Computed properties of Mn2Zr3S8 (C2/m)

The starting structure is a calculated one from the Alexandria database (agm005638486).

HSE06: hybrid DFT (VASP), gave the structure
r2SCAN: meta-GGA DFT (VASP), relaxed for itself
PET-OMat-S: machine-learned potential, relaxed for itself
PBEsol: plane-wave DFT (GPAW), relaxed for itself

Computing times, on virtual CPUs of a shared Intel Xeon server
Method | k-points | One run
HSE06 (VASP) | 2×2×2 | not given
PBEsol (GPAW) | 5×5×5 | 4.8 min on 8 CPUs
r2SCAN (VASP) | 5×5×5 | not given
PET-OMat-S | n/a | under 1 s on 1 CPU
PBEsol+DMFT (w2dynamics) | 6×6×6 | not given
One run is the wall time to compute the 13-atom cell from scratch, at fixed geometry with those k-points, plus any analysis of its bands, orbitals and charges, which differs between methods. Semilocal runs correct the energies, forces and stresses of HSE06 (VASP) for a coarse k-mesh, and a single run's time leaves them out. DMFT's k-points and times are for primitive cells, which can have fewer atoms, and one run covers its bands and all the iterations of its loop.

The formation energy's elemental references include antiferromagnetic fcc Mn and the S8 molecule. The HSE06 k-mesh is coarse, which can put its gap about 0.1 eV off. The density of states is a broadened average over interpolated bands, and can be 20% or more from the value at the Fermi level itself. The spins were started parallel, and another order may lie lower.

Monoclinic, C2/m (No. 12), with a = 12.133 Å, b = 7.344 Å, c = 6.453 Å, β = 96.5°
S 4i (0.1161, 0, 0.351), 4i (0.6184, 0, 0.377), 8j (0.3742, 0.262, 0.146)
Mn 4i (0.7175, 0, 0.067)
Zr 2a (0, 0, 0), 4h (0, 0.254, 1/2)

At 0 K, PET-OMat-S finds no imaginary vibration in a supercell of 26 atoms.

Property | HSE06 | r2SCAN | PET-OMat-S | PBEsol
Band gap (eV) | 1.25 | 0.45 | n/a | 0.00
Formation energy (eV/atom) | −1.517 | −1.564 | −1.228 | −1.228
Spin moment per atom (μB) | 0.77 | 0.77 | n/a | 0.72
Volume per atom (Å³) | 21.97 | 21.73 | 21.73 | 20.09
Bulk modulus (GPa) | n/a | n/a | 53 | n/a
Density of states within 0.4 eV of E_F (states/eV per atom) | n/a | n/a | n/a | 0.29

In HSE06 the conduction edge is mainly Zr d. Dynamical mean-field theory (PBEsol+DMFT in w2dynamics; U = 6 eV and J = 0.76 eV on Mn d; a static U of 3 eV on S p) describes the paramagnet at 600 K. Such results depend on U and J, and a gap is typically 0.6 eV off. The paramagnet is an insulator, whose states are 22% Mn d just below the gap and 2% just above. It has a gap of about 1.0 eV and unscreened d moments of up to 4.7 μB.